Relaxed structures: YScAs2O8

In YScAs2O8, a fraction x of the As atoms was replaced by Sb. Every composition used one cell of 12 atoms with 2 of these sites, and the atoms and the lattice relaxed.

YScAs2O8 (I-4m2), relaxed in HISS (our DFT code):
{"group": "I-4m2", "cell": {"a": 6.881, "c": 6.165}, "sites": [["As", "2b", 0, 0, 0.5], ["As", "2c", 0, 0.5, 0.25], ["O", "8i", 0, 0.1872, 0.673], ["O", "8i", 0, 0.321, 0.0688], ["Sc", "2d", 0, 0.5, 0.75], ["Y", "2a", 0, 0, 0]]}

YScAs2O8 (I-4m2), relaxed in LDA (CP2K):
{"group": "I-4m2", "cell": {"a": 6.833, "c": 6.129}, "sites": [["As", "2b", 0, 0, 0.5], ["As", "2c", 0, 0.5, 0.25], ["O", "8i", 0, 0.1888, 0.6796], ["O", "8i", 0, 0.3201, 0.0616], ["Sc", "2d", 0, 0.5, 0.75], ["Y", "2a", 0, 0, 0]]}

YScSbAsO8 (I-4m2), relaxed in PBEsol (our DFT code):
{"group": "I-4m2", "cell": {"a": 6.941, "c": 6.457}, "sites": [["As", "2c", 0, 0.5, 0.25], ["O", "8i", 0, 0.1993, 0.6968], ["O", "8i", 0, 0.3193, 0.0733], ["Sb", "2b", 0, 0, 0.5], ["Sc", "2d", 0, 0.5, 0.75], ["Y", "2a", 0, 0, 0]]}

YScSbAsO8 (I-4m2), relaxed in HISS (our DFT code):
{"group": "I-4m2", "cell": {"a": 6.913, "c": 6.449}, "sites": [["As", "2c", 0, 0.5, 0.25], ["O", "8i", 0, 0.1988, 0.6911], ["O", "8i", 0, 0.3196, 0.0788], ["Sb", "2b", 0, 0, 0.5], ["Sc", "2d", 0, 0.5, 0.75], ["Y", "2a", 0, 0, 0]]}

YScSbAsO8 (I-4m2), relaxed in LDA (CP2K):
{"group": "I-4m2", "cell": {"a": 6.876, "c": 6.41}, "sites": [["As", "2c", 0, 0.5, 0.25], ["O", "8i", 0, 0.1993, 0.7005], ["O", "8i", 0, 0.3198, 0.0703], ["Sb", "2b", 0, 0, 0.5], ["Sc", "2d", 0, 0.5, 0.75], ["Y", "2a", 0, 0, 0]]}

YScSb2O8 (I-4m2), relaxed in PBEsol (our DFT code):
{"group": "I-4m2", "cell": {"a": 7.037, "c": 6.651}, "sites": [["O", "8i", 0, 0.1959, 0.6938], ["O", "8i", 0, 0.3142, 0.048], ["Sb", "2b", 0, 0, 0.5], ["Sb", "2c", 0, 0.5, 0.25], ["Sc", "2d", 0, 0.5, 0.75], ["Y", "2a", 0, 0, 0]]}

YScSb2O8 (I-4m2), relaxed in r2SCAN (our DFT code):
{"group": "I-4m2", "cell": {"a": 7.048, "c": 6.678}, "sites": [["O", "8i", 0, 0.1961, 0.6904], ["O", "8i", 0, 0.3139, 0.0515], ["Sb", "2b", 0, 0, 0.5], ["Sb", "2c", 0, 0.5, 0.25], ["Sc", "2d", 0, 0.5, 0.75], ["Y", "2a", 0, 0, 0]]}

YScSb2O8 (I-4m2), relaxed in HISS (our DFT code):
{"group": "I-4m2", "cell": {"a": 7.013, "c": 6.639}, "sites": [["O", "8i", 0, 0.1961, 0.6869], ["O", "8i", 0, 0.3136, 0.0551], ["Sb", "2b", 0, 0, 0.5], ["Sb", "2c", 0, 0.5, 0.25], ["Sc", "2d", 0, 0.5, 0.75], ["Y", "2a", 0, 0, 0]]}

YScSb2O8 (I-4m2), relaxed in LDA (CP2K):
{"group": "I-4m2", "cell": {"a": 6.973, "c": 6.611}, "sites": [["O", "8i", 0, 0.1956, 0.6976], ["O", "8i", 0, 0.3146, 0.0442], ["Sb", "2b", 0, 0, 0.5], ["Sb", "2c", 0, 0.5, 0.25], ["Sc", "2d", 0, 0.5, 0.75], ["Y", "2a", 0, 0, 0]]}
